Computed properties of Sc2NbVGa4Sb4 (C222)

Sc2NbVGa4Sb4 was built from ScVAl2Sb2 (F222; itself made from TiSi2 by substitution) by replacing 50% of the V by Nb in an ordered pattern, then replacing Al by Ga.

Method
The geometry is from PBEsol (VASP, 500 eV cutoff) under symmetry constraints. Single-point runs followed with rSCAN (VASP). Values from the machine-learned potential PET-OMat-S follow a separate relaxation.

Computing times, on virtual CPUs of a shared server
Method | k-points | One run
PBEsol (VASP) | 7×5×5 | 88 s on 8 CPUs
rSCAN (VASP) | 7×5×5 | 3.8 min on 6 CPUs
PET-OMat-S | n/a | under 1 s on 1 CPU
One run is the wall time to compute the 12-atom cell from scratch, at fixed geometry with those k-points, plus any analysis of its bands, orbitals and charges, which differs between methods.

A machine-learned potential finds that this structure, once disturbed, distorts and gains at least 6 meV per atom. The density of states is a broadened average over interpolated bands, and can be 20% or more from the value at the Fermi level itself.

Properties
Property | Method and value
Formation energy (eV/atom) | PBEsol gives −0.307, PET-OMat-S gives −0.233
Volume per atom (Å³) | PBEsol gives 18.94, PET-OMat-S gives 19.95
Density of states within 0.4 eV of E_F (states/eV per atom) | PBEsol gives 0.52, rSCAN gives 0.47

It has no band gap in PBEsol.

Stability
At 0 K, PET-OMat-S finds it unstable, with imaginary vibration at the zone centre (down to 41i cm⁻¹).

Structure
The crystal is orthorhombic (C222). Its primitive cell in POSCAR format:
Sc2NbVGa4Sb4
1.0
0 -5.3745 0
-4.5719 0 4.6244
-4.5719 0 -4.6244
Ga Sc Nb V Sb
4 2 1 1 4
Direct
0.25 0.8197 0.3197
0.75 0.317 0.817
0.25 0.1803 0.6803
0.75 0.683 0.183
0.5012 0 0
0.9988 0.5 0.5
0.75 0 0.5
0.25 0.5 0
0.4976 0.3398 0.3289
0.0024 0.8289 0.8398
0.4976 0.6602 0.6711
0.0024 0.1711 0.1602